Mn2P2As3Br3 (P31m)

Mn2P2As3Br3 was derived from Mn2P2As3Cl3 (Cm; itself made from MnPS3 by substitution) by replacing Cl by Br.

The geometry is from rev-vdW-DF2 (VASP, 500 eV cutoff) under symmetry constraints.

Computing times, on virtual CPUs of a shared server
Method | k-points | One run
rev-vdW-DF2 (VASP) | 6×6×6 | 2.8 min on 8 CPUs
One run is the wall time to compute the 10-atom cell from scratch, at fixed geometry with those k-points, plus any analysis of its bands, orbitals and charges, which differs between methods.

The density of states is a broadened average over interpolated bands, and can be 20% or more from the value at the Fermi level itself. The formation energy's elemental references include the Br2 molecule, antiferromagnetic fcc Mn and orthorhombic P. The spins were started parallel, and another order may lie lower.

The crystal is trigonal, P31m (No. 157), with a = 6.830 Å, c = 5.574 Å. Its sites are P 1a (0, 0, 0.043), 1a (0, 0, 0.535); Br 3c (0, 0.5542, 0.795); Mn 2b (1/3, 2/3, 0.092); As 3c (0, 0.2907, 0.285).

Method | Formation energy (eV/atom) | Spin moment per atom (μB) | Volume per atom (Å³) | Density of states within 0.4 eV of E_F (states/eV per atom)
rev-vdW-DF2 | −0.215 | 0.87 | 22.52 | 0.26

It has no band gap in rev-vdW-DF2, and the states at the Fermi level are mainly Mn d and As p.